Crystal record: Sr2MgSn (Fm-3m)

The starting structure is a calculated one from the Alexandria database (agm002161370).

We optimised the atoms and lattice with plane-wave r2SCAN in our DFT code, keeping the symmetry. For comparison we relaxed it with PBEsol (our DFT code) and the machine-learned potential PET-MAD-S 1.6.

Computing times, on virtual CPUs of a shared AMD EPYC server
Method | k-points | One run
r2SCAN (our DFT code) | 6×6×6 | 18 s on 1 CPU
r2SCAN (VASP) | 6×6×6 | not given
PBEsol (our DFT code) | 6×6×6 | 11 s on 1 CPU
TM (VASP) | 6×6×6 | not given
r2SCAN+D3(BJ)-ATM (our DFT code) | 6×6×6 | 14 s on 1 CPU
HISS (our DFT code) | 3×3×3 | 26 s on 1 CPU
HSE06 (VASP) | 3×3×3 | not given
PET-MAD-S 1.6 | n/a | under 1 s on 1 CPU
One run is the wall time to compute the 4-atom cell from scratch, at fixed geometry with those k-points, plus any analysis of its bands, orbitals and charges, which differs between methods. Semilocal runs correct the energies, forces and stresses of HISS (our DFT code) and HSE06 (VASP) for a coarse k-mesh, and a single run's time leaves them out.

Property | Method and value
Formation energy (eV/atom) | r2SCAN gives −0.453, PBEsol gives −0.443, PET-MAD-S 1.6 gives −0.447
Volume per atom (Å³) | r2SCAN gives 33.56, PBEsol gives 32.22, PET-MAD-S 1.6 gives 33.67
Bulk modulus (GPa) | PBEsol gives 29, PET-MAD-S 1.6 gives 25
Shear modulus (GPa) | PBEsol gives 17, PET-MAD-S 1.6 gives 16
Debye temperature from elasticity (K) | PBEsol gives 212, PET-MAD-S 1.6 gives 208
Highest TO phonon at Γ (cm⁻¹) | PBEsol gives 169, PET-MAD-S 1.6 gives 160

It has no band gap in r2SCAN. It has none in HISS or HSE06 either.

At 0 K, PBEsol finds no imaginary vibration at the zone centre, though PET-MAD-S 1.6 finds it unstable, with imaginary vibration in a supercell of 32 atoms (down to 47i cm⁻¹).

Cubic, Fm-3m (No. 225), with a = 8.128 Å
Mg 4a (0, 0, 0)
Sr 8c (1/4, 1/4, 1/4)
Sn 4b (0, 0, 1/2)